Relaxed structures: Co4GeSi3

One point defect at a time was put into Co4GeSi3: Si-on-Co antisite (next to 6 Co, 1 Ge and 6 Si); Ge vacancy; Co-on-Ge antisite. The perfect cell has 32 atoms. Its lattice was held, and the atoms relaxed.

A neutral Si-on-Co antisite (next to 6 Co, 1 Ge and 6 Si) in Co4GeSi3 (R3), 32-atom cell, relaxed in PBEsol (VASP):
{"group": "R3", "cell": {"a": 12.511, "c": 7.712}, "sites": [["Co", "9b", 0.0484, 0.1982, 0.4528], ["Co", "9b", 0.0489, 0.7, 0.4465], ["Co", "9b", 0.1346, 0.0135, 0.1168], ["Co", "9b", 0.164, 0.3355, 0.9815], ["Co", "9b", 0.1688, 0.4661, 0.4422], ["Ge", "3a", 0, 0, 0.3359], ["Ge", "9b", 0.0011, 0.499, 0.3415], ["Si", "3a", 0, 0, 0.6601], ["Si", "9b", 0.0191, 0.3864, 0.8875], ["Si", "9b", 0.0226, 0.8786, 0.9036], ["Si", "9b", 0.0317, 0.8116, 0.22], ["Si", "9b", 0.181, 0.7223, 0.2089]]}

A neutral Ge vacancy in Co4GeSi3 (R3), 32-atom cell, spin-polarized, relaxed in PBEsol (VASP):
{"group": "R3", "cell": {"a": 12.511, "c": 7.712}, "sites": [["Co", "3a", 0, 0, 0.6458], ["Co", "9b", 0.0008, 0.4985, 0.646], ["Co", "9b", 0.0425, 0.7004, 0.4521], ["Co", "9b", 0.0464, 0.2043, 0.4533], ["Co", "9b", 0.1305, 0.0122, 0.1176], ["Co", "9b", 0.1589, 0.4547, 0.4476], ["Ge", "9b", 0.1661, 0.8318, 0.6759], ["Si", "9b", 0.0227, 0.8888, 0.8877], ["Si", "9b", 0.023, 0.3893, 0.8865], ["Si", "9b", 0.0304, 0.8174, 0.2267], ["Si", "9b", 0.191, 0.1404, 0.5435]]}

A neutral Co-on-Ge antisite in Co4GeSi3 (R3), 32-atom cell, spin-polarized, relaxed in PBEsol (VASP):
{"group": "R3", "cell": {"a": 12.511, "c": 7.712}, "sites": [["Co", "3a", 0, 0, 0.3521], ["Co", "3a", 0, 0, 0.6581], ["Co", "9b", 0.0014, 0.4994, 0.647], ["Co", "9b", 0.0433, 0.701, 0.4511], ["Co", "9b", 0.0479, 0.2053, 0.4506], ["Co", "9b", 0.1307, 0.013, 0.1148], ["Co", "9b", 0.1567, 0.4527, 0.448], ["Ge", "9b", 0.1659, 0.8317, 0.6766], ["Si", "9b", 0.0222, 0.3881, 0.8847], ["Si", "9b", 0.0223, 0.8871, 0.8864], ["Si", "9b", 0.0305, 0.8166, 0.2251], ["Si", "9b", 0.1926, 0.719, 0.2122]]}
